Relaxed structures: SnSSe

In SnSSe, a fraction x of the Se atoms was replaced by Te. Every composition used one cell of 12 atoms with 4 of these sites, and the atoms and the lattice relaxed.

SnSSe (Pmc21), relaxed in LDA (GPAW):
{"group": "Pmc2_1", "cell": {"a": 3.71, "b": 6.409, "c": 11.624}, "sites": [["S", "2a", 0, 0.1624, 0.1167], ["S", "2a", 0, 0.4972, 0.869], ["Se", "2b", 0.5, 0.0074, 0.355], ["Se", "2b", 0.5, 0.3395, 0.6318], ["Sn", "2a", 0, 0.1717, 0.4945], ["Sn", "2b", 0.5, 0.328, 0.9924]]}

Sn4S4TeSe3 (Pm), relaxed in r2SCAN+D3(BJ) (VASP):
{"group": "Pm", "cell": {"a": 6.52, "b": 3.783, "c": 12.453, "beta": 90.58}, "sites": [["S", "1a", 0.0973, 0, 0.3882], ["S", "1a", 0.4032, 0, 0.9007], ["S", "1a", 0.7453, 0, 0.1288], ["S", "1a", 0.7667, 0, 0.6164], ["Se", "1b", 0.2441, 0.5, 0.1438], ["Se", "1b", 0.2714, 0.5, 0.6305], ["Se", "1b", 0.5982, 0.5, 0.3738], ["Sn", "1a", 0.0774, 0, 0.0155], ["Sn", "1a", 0.433, 0, 0.5012], ["Sn", "1b", 0.573, 0.5, 0.0139], ["Sn", "1b", 0.9337, 0.5, 0.5025], ["Te", "1b", 0.9067, 0.5, 0.8658]]}

Sn4S4TeSe3 (Pm), relaxed in rev-vdW-DF2 (VASP):
{"group": "Pm", "cell": {"a": 6.597, "b": 3.779, "c": 12.302, "beta": 90.32}, "sites": [["S", "1a", 0.0924, 0, 0.3841], ["S", "1a", 0.4079, 0, 0.8973], ["S", "1a", 0.7479, 0, 0.1328], ["S", "1a", 0.7599, 0, 0.6199], ["Se", "1b", 0.251, 0.5, 0.1501], ["Se", "1b", 0.2659, 0.5, 0.6342], ["Se", "1b", 0.5957, 0.5, 0.3687], ["Sn", "1a", 0.0847, 0, 0.0186], ["Sn", "1a", 0.428, 0, 0.5], ["Sn", "1b", 0.5778, 0.5, 0.0137], ["Sn", "1b", 0.9289, 0.5, 0.5023], ["Te", "1b", 0.9098, 0.5, 0.8595]]}

Sn2S2TeSe (Pmc21), relaxed in LDA (GPAW):
{"group": "Pmc2_1", "cell": {"a": 3.729, "b": 6.538, "c": 12.105}, "sites": [["S", "2a", 0, 0.1504, 0.1075], ["S", "2a", 0, 0.4883, 0.8723], ["Se", "2b", 0.5, 0.0114, 0.3553], ["Sn", "2a", 0, 0.175, 0.4879], ["Sn", "2b", 0.5, 0.3179, 0.9917], ["Te", "2b", 0.5, 0.3472, 0.6448]]}

Sn4S4Te3Se (Pm), relaxed in r2SCAN+D3(BJ) (VASP):
{"group": "Pm", "cell": {"a": 6.624, "b": 3.853, "c": 12.791, "beta": 91.45}, "sites": [["S", "1a", 0.1212, 0, 0.5964], ["S", "1a", 0.3965, 0, 0.1045], ["S", "1a", 0.7241, 0, 0.8863], ["S", "1a", 0.7732, 0, 0.3781], ["Se", "1b", 0.2783, 0.5, 0.3639], ["Sn", "1a", 0.0602, 0, 0.996], ["Sn", "1a", 0.4463, 0, 0.4891], ["Sn", "1b", 0.559, 0.5, 0.9952], ["Sn", "1b", 0.9507, 0.5, 0.4875], ["Te", "1b", 0.2174, 0.5, 0.8497], ["Te", "1b", 0.6229, 0.5, 0.6323], ["Te", "1b", 0.9001, 0.5, 0.1401]]}

Sn4S4Te3Se (Pm), relaxed in rev-vdW-DF2 (VASP):
{"group": "Pm", "cell": {"a": 6.709, "b": 3.841, "c": 12.559, "beta": 90.82}, "sites": [["S", "1a", 0.1083, 0, 0.6015], ["S", "1a", 0.4064, 0, 0.1078], ["S", "1a", 0.7379, 0, 0.8806], ["S", "1a", 0.7646, 0, 0.3739], ["Se", "1b", 0.2703, 0.5, 0.3588], ["Sn", "1a", 0.0704, 0, 0.9972], ["Sn", "1a", 0.4348, 0, 0.4893], ["Sn", "1b", 0.5687, 0.5, 0.9933], ["Sn", "1b", 0.9408, 0.5, 0.4876], ["Te", "1b", 0.2302, 0.5, 0.8427], ["Te", "1b", 0.6146, 0.5, 0.64], ["Te", "1b", 0.903, 0.5, 0.1462]]}

SnSTe (Pmc21), relaxed in r2SCAN+D3(BJ) (VASP) (doubtful: two programs disagree under rev-vdW-DF2):
{"group": "Pmc2_1", "cell": {"a": 3.895, "b": 6.676, "c": 12.822}, "sites": [["S", "2a", 0, 0.1351, 0.1004], ["S", "2a", 0, 0.4738, 0.8848], ["Sn", "2a", 0, 0.1979, 0.4953], ["Sn", "2b", 0.5, 0.3018, 0.9915], ["Te", "2b", 0.5, 0.0359, 0.35], ["Te", "2b", 0.5, 0.367, 0.6375]]}

SnSTe (Pmc21), relaxed in rev-vdW-DF2 (VASP) (doubtful: two programs disagree under rev-vdW-DF2):
{"group": "Pmc2_1", "cell": {"a": 3.844, "b": 6.792, "c": 12.673}, "sites": [["S", "2a", 0, 0.1472, 0.1039], ["S", "2a", 0, 0.4842, 0.8802], ["Sn", "2a", 0, 0.1887, 0.4974], ["Sn", "2b", 0.5, 0.3102, 0.9897], ["Te", "2b", 0.5, 0.0258, 0.3438], ["Te", "2b", 0.5, 0.3654, 0.6445]]}

SnSTe (Pmc21), relaxed in LDA (GPAW):
{"group": "Pmc2_1", "cell": {"a": 3.786, "b": 6.66, "c": 12.18}, "sites": [["S", "2a", 0, 0.1492, 0.1068], ["S", "2a", 0, 0.4865, 0.8769], ["Sn", "2a", 0, 0.1871, 0.4978], ["Sn", "2b", 0.5, 0.3117, 0.9894], ["Te", "2b", 0.5, 0.0251, 0.3407], ["Te", "2b", 0.5, 0.3635, 0.6478]]}
